Relaxed structures: Nb5C2N3

One point defect at a time was put into Nb5C2N3: Nb vacancy (site 5 of 5); C interstitial. The perfect cell has 30 atoms. Its lattice was held, and the atoms relaxed.

Nb5C2N3 (Cm), relaxed in r2SCAN:
{"group": "Cm", "cell": {"a": 7.726, "b": 2.992, "c": 10.031, "beta": 106.66}, "sites": [["C", "2a", 0.1975, 0, 0.1312], ["C", "2a", 0.2987, 0.5, 0.5332], ["N", "2a", 0.0026, 0, 0.3351], ["N", "2a", 0.1019, 0.5, 0.7356], ["N", "2a", 0.3998, 0, 0.9319], ["Nb", "2a", 0.1015, 0, 0.5669], ["Nb", "2a", 0.1983, 0.5, 0.9669], ["Nb", "2a", 0.3, 0, 0.3672], ["Nb", "2a", 0.4005, 0.5, 0.7663], ["Nb", "2a", 0.4992, 0, 0.1658]]}

Nb5C2N3 (Cm), relaxed in r2SCAN+D3(BJ):
{"group": "Cm", "cell": {"a": 7.699, "b": 2.98, "c": 9.998, "beta": 106.72}, "sites": [["C", "2a", 0.1975, 0, 0.1312], ["C", "2a", 0.2988, 0.5, 0.5332], ["N", "2a", 0.0025, 0, 0.335], ["N", "2a", 0.1019, 0.5, 0.7355], ["N", "2a", 0.3998, 0, 0.932], ["Nb", "2a", 0.1014, 0, 0.5669], ["Nb", "2a", 0.1984, 0.5, 0.9669], ["Nb", "2a", 0.3, 0, 0.3672], ["Nb", "2a", 0.4005, 0.5, 0.7663], ["Nb", "2a", 0.4992, 0, 0.1658]]}

A neutral Nb vacancy (site 5 of 5) in Nb5C2N3 (Cm), 30-atom cell, relaxed in r2SCAN:
29
Lattice="3.8626 -4.4878 0.0404 -3.8626 -4.4878 -0.0404 2.9766 0 -9.5793" pbc="T T T"
Nb 1.467 -4.488 -9.361
Nb 5.215 -5.934 -9.231
Nb 5.215 -3.042 -9.231
N 3.558 -7.467 -8.935
N 3.558 -1.509 -8.935
N 3.586 -4.488 -8.786
Nb -0.795 -4.488 -7.398
Nb 3.051 -5.982 -7.328
Nb 3.051 -2.994 -7.328
N 1.41 -4.488 -7.098
N 1.402 -7.483 -7.047
N 1.402 -1.492 -7.047
Nb 0.894 -5.981 -5.448
Nb 4.747 -4.488 -5.374
Nb 0.894 -2.995 -5.448
C 3.116 -5.96 -5.065
C -0.73 -4.488 -5.111
C 3.116 -3.016 -5.065
Nb -1.192 -6.004 -3.492
Nb -1.192 -2.972 -3.492
Nb 2.553 -4.488 -3.438
N 0.994 -6.142 -3.329
N 0.994 -2.834 -3.329
N 4.819 -4.488 -3.153
Nb 0.457 -7.433 -1.63
Nb 0.457 -1.543 -1.63
C -1.233 -6.081 -1.283
C -1.233 -2.894 -1.283
C 2.897 -4.488 -1.138

A neutral Nb vacancy (site 5 of 5) in Nb5C2N3 (Cm), 30-atom cell, relaxed in PBE:
29
Lattice="3.871 -4.4971 0.0386 -3.871 -4.4971 -0.0386 2.9879 0 -9.5997" pbc="T T T"
Nb 1.462 -4.497 -9.384
Nb 5.226 -5.946 -9.256
Nb 5.226 -3.048 -9.256
N 3.57 -7.484 -8.955
N 3.57 -1.51 -8.955
N 3.598 -4.497 -8.805
Nb -0.792 -4.497 -7.413
Nb 3.062 -5.993 -7.343
Nb 3.062 -3.001 -7.343
N 1.41 -7.499 -7.059
N 1.418 -4.497 -7.112
N 1.41 -1.495 -7.059
Nb 0.903 -5.997 -5.456
Nb 0.903 -2.997 -5.456
Nb 4.765 -4.497 -5.384
C 3.126 -5.972 -5.077
C -0.726 -4.497 -5.128
C 3.126 -3.022 -5.077
Nb -1.196 -6.011 -3.501
Nb -1.196 -2.983 -3.501
Nb 2.559 -4.497 -3.446
N 0.998 -6.155 -3.333
N 0.998 -2.839 -3.333
N 4.829 -4.497 -3.162
Nb 0.463 -7.452 -1.629
Nb 0.463 -1.543 -1.629
C -1.232 -6.096 -1.286
C -1.232 -2.898 -1.286
C 2.899 -4.497 -1.14

A neutral C interstitial in Nb5C2N3 (Cm), 30-atom cell, relaxed in r2SCAN:
31
Lattice="3.8626 -4.4878 0.0404 -3.8626 -4.4878 -0.0404 2.9766 0 -9.5793" pbc="T T T"
Nb 1.35 -4.466 -9.278
Nb 5.212 -3.014 -9.238
Nb 5.218 -5.984 -9.104
N 3.553 -7.476 -8.935
N 3.553 -4.492 -8.935
N 3.58 -1.496 -8.93
Nb -0.802 -4.472 -7.388
Nb 3.043 -5.984 -7.347
Nb 3.061 -3.007 -7.348
N 1.41 -7.481 -7.083
N 1.41 -4.487 -7.083
N 1.409 -1.496 -7.036
Nb 0.906 -5.984 -5.487
Nb 0.913 -2.99 -5.458
Nb 4.775 -4.49 -5.418
C -0.721 -4.482 -5.165
C 3.144 -5.984 -5.106
C 3.142 -2.997 -5.125
Nb -1.217 -5.984 -3.592
Nb 2.628 -4.478 -3.563
Nb -1.235 -3.002 -3.604
N 0.896 -5.984 -3.34
N 4.857 -4.491 -3.191
N 0.994 -2.989 -3.231
C 2.365 -5.984 -1.695
Nb 0.498 -7.505 -1.639
Nb 0.498 -4.463 -1.639
Nb 0.667 -1.496 -1.582
C -1.08 -5.984 -1.289
C 2.739 -4.573 -1.257
C -1.124 -2.907 -1.298

A neutral C interstitial in Nb5C2N3 (Cm), 30-atom cell, relaxed in PBE:
31
Lattice="3.871 -4.4971 0.0386 -3.871 -4.4971 -0.0386 2.9879 0 -9.5997" pbc="T T T"
Nb 1.357 -4.476 -9.299
Nb 5.228 -3.019 -9.261
Nb 5.234 -5.996 -9.132
N 3.564 -7.492 -8.953
N 3.564 -4.5 -8.953
N 3.594 -1.499 -8.948
Nb 3.056 -5.996 -7.364
Nb -0.799 -4.482 -7.403
Nb 3.072 -3.013 -7.365
N 1.418 -7.497 -7.095
N 1.418 -4.495 -7.095
N 1.416 -1.499 -7.049
Nb 0.912 -5.996 -5.498
Nb 0.919 -2.997 -5.469
Nb 4.79 -4.498 -5.431
C -0.721 -4.491 -5.176
C 3.154 -5.996 -5.12
C 3.15 -3.004 -5.137
Nb -1.22 -5.996 -3.596
Nb 2.638 -4.49 -3.568
Nb -1.234 -3.006 -3.607
N 0.896 -5.996 -3.352
N 4.872 -4.497 -3.199
N 1.001 -2.999 -3.237
C 2.36 -5.996 -1.709
Nb 0.501 -7.517 -1.64
Nb 0.501 -4.475 -1.64
Nb 0.66 -1.499 -1.587
C -1.083 -5.996 -1.291
C 2.747 -4.579 -1.259
C -1.124 -2.917 -1.298

A neutral C interstitial in Nb5C2N3 (Cm), 30-atom cell, relaxed in r2SCAN+D3(BJ):
31
Lattice="3.8491 -4.4703 0.0383 -3.8491 -4.4703 -0.0383 2.9712 0 -9.5461" pbc="T T T"
Nb 1.35 -4.449 -9.246
Nb 5.199 -3.002 -9.208
Nb 5.204 -5.96 -9.076
N 3.545 -7.446 -8.905
N 3.545 -4.474 -8.905
N 3.572 -1.49 -8.899
Nb -0.795 -4.455 -7.361
Nb 3.037 -5.96 -7.322
Nb 3.054 -2.995 -7.323
N 1.409 -7.452 -7.057
N 1.409 -4.469 -7.057
N 1.408 -1.49 -7.01
Nb 0.907 -5.96 -5.467
Nb 4.762 -4.472 -5.401
Nb 0.913 -2.979 -5.439
C 3.136 -5.96 -5.089
C -0.715 -4.465 -5.146
C 3.134 -2.985 -5.108
Nb -1.211 -5.96 -3.577
Nb 2.621 -4.46 -3.551
Nb -1.228 -2.991 -3.589
N 0.896 -5.96 -3.327
N 4.841 -4.473 -3.181
N 0.992 -2.977 -3.22
C 2.354 -5.96 -1.694
Nb 0.497 -7.476 -1.632
Nb 0.497 -4.445 -1.632
Nb 0.663 -1.49 -1.577
C -1.076 -5.96 -1.284
C 2.73 -4.553 -1.254
C -1.119 -2.898 -1.292
